Relaxed structures: Ta2NbC3

Films of Ta2NbC3 with (001) faces were cut to different thicknesses. Each has the bulk's composition, and bare surfaces. Indices refer to the conventional cell of the ordered crystal (Immm). On the cubic axes of the simpler crystal in which Nb and Ta aren't told apart, (001) is of the type {110}. The in-plane lattice was held at the bulk's, and all atoms relaxed.

The (001) surface of Ta2NbC3 (Immm), 4.7 Å film, relaxed in PBEsol:
6
Lattice="4.445 0 0 0 3.1399 0 0 0 16.1866" pbc="T T F"
C 0 1.57 6.504
Ta 2.222 1.57 6.691
Nb 0 0 8.093
C 2.222 0 8.093
Ta 2.222 1.57 9.495
C 0 1.57 9.682

The (001) surface of Ta2NbC3 (Immm), 9.4 Å film, relaxed in PBEsol:
12
Lattice="4.445 0 0 0 3.1399 0 0 0 20.901" pbc="T T F"
C 0 1.57 6.5
Ta 2.222 1.57 6.705
Nb 0 0 8.007
C 2.222 0 8.076
Ta 2.222 1.57 9.642
C 0 1.57 9.682
C 2.222 0 11.219
Ta 0 0 11.259
C 0 1.57 12.825
Nb 2.222 1.57 12.894
Ta 0 0 14.196
C 2.222 0 14.401

The (001) surface of Ta2NbC3 (Immm), 14.1 Å film, relaxed in PBEsol:
18
Lattice="4.445 0 0 0 3.1399 0 0 0 25.6154" pbc="T T F"
C 0 1.57 6.496
Ta 2.222 1.57 6.71
Nb 0 0 8.005
C 2.222 0 8.075
C 0 1.57 9.683
Ta 2.222 1.57 9.659
C 2.222 0 11.216
Ta 0 0 11.266
C 0 1.57 12.808
Nb 2.222 1.57 12.808
Ta 0 0 14.35
C 2.222 0 14.399
C 0 1.57 15.933
Ta 2.222 1.57 15.957
C 2.222 0 17.541
Nb 0 0 17.61
Ta 2.222 1.57 18.905
C 0 1.57 19.12

The (001) surface of Ta2NbC3 (Immm), 18.9 Å film, relaxed in PBEsol:
24
Lattice="4.445 0 0 0 3.1399 0 0 0 30.3298" pbc="T T F"
C 0 1.57 6.497
Ta 2.222 1.57 6.706
Nb 0 0 8.013
C 2.222 0 8.071
C 0 1.57 9.684
Ta 2.222 1.57 9.657
C 2.222 0 11.212
Ta 0 0 11.252
C 0 1.57 12.802
Nb 2.222 1.57 12.814
Ta 0 0 14.361
C 2.222 0 14.397
C 0 1.57 15.933
Ta 2.222 1.57 15.969
Nb 0 0 17.516
C 2.222 0 17.528
C 0 1.57 19.117
Ta 2.222 1.57 19.077
C 2.222 0 20.645
Ta 0 0 20.673
C 0 1.57 22.259
Nb 2.222 1.57 22.317
Ta 0 0 23.623
C 2.222 0 23.833
